Relaxed structures: CsK3H4

Hydrostatic pressure was applied to CsK3H4. The atoms and the lattice relaxed at each pressure.

CsK3H4 (I4/mmm), at 1.5 GPa, relaxed in r2SCAN:
{"group": "I4/mmm", "cell": {"a": 5.723, "c": 11.31}, "sites": [["Cs", "2a", 0, 0, 0], ["H", "4c", 0, 0.5, 0], ["H", "4e", 0, 0, 0.267], ["K", "2b", 0, 0, 0.5], ["K", "4d", 0, 0.5, 0.25]]}

CsK3H4 (I4/mmm), at 1.5 GPa, relaxed in PBEsol:
{"group": "I4/mmm", "cell": {"a": 5.659, "c": 11.178}, "sites": [["Cs", "2a", 0, 0, 0], ["H", "4c", 0, 0.5, 0], ["H", "4e", 0, 0, 0.2663], ["K", "2b", 0, 0, 0.5], ["K", "4d", 0, 0.5, 0.25]]}

CsK3H4 (I4/mmm), at 3 GPa, relaxed in r2SCAN:
{"group": "I4/mmm", "cell": {"a": 5.584, "c": 11.049}, "sites": [["Cs", "2a", 0, 0, 0], ["H", "4c", 0, 0.5, 0], ["H", "4e", 0, 0, 0.2671], ["K", "2b", 0, 0, 0.5], ["K", "4d", 0, 0.5, 0.25]]}

CsK3H4 (I4/mmm), at 3 GPa, relaxed in PBEsol:
{"group": "I4/mmm", "cell": {"a": 5.524, "c": 10.923}, "sites": [["Cs", "2a", 0, 0, 0], ["H", "4c", 0, 0.5, 0], ["H", "4e", 0, 0, 0.2664], ["K", "2b", 0, 0, 0.5], ["K", "4d", 0, 0.5, 0.25]]}

CsK3H4 (I4/mmm), at 4.5 GPa, relaxed in r2SCAN:
{"group": "I4/mmm", "cell": {"a": 5.475, "c": 10.842}, "sites": [["Cs", "2a", 0, 0, 0], ["H", "4c", 0, 0.5, 0], ["H", "4e", 0, 0, 0.2672], ["K", "2b", 0, 0, 0.5], ["K", "4d", 0, 0.5, 0.25]]}

CsK3H4 (I4/mmm), at 4.5 GPa, relaxed in PBEsol:
{"group": "I4/mmm", "cell": {"a": 5.418, "c": 10.721}, "sites": [["Cs", "2a", 0, 0, 0], ["H", "4c", 0, 0.5, 0], ["H", "4e", 0, 0, 0.2665], ["K", "2b", 0, 0, 0.5], ["K", "4d", 0, 0.5, 0.25]]}

CsK3H4 (I4/mmm), at 4.5 GPa, relaxed in r2SCAN+D3(BJ):
{"group": "I4/mmm", "cell": {"a": 5.437, "c": 10.769}, "sites": [["Cs", "2a", 0, 0, 0], ["H", "4c", 0, 0.5, 0], ["H", "4e", 0, 0, 0.2672], ["K", "2b", 0, 0, 0.5], ["K", "4d", 0, 0.5, 0.25]]}
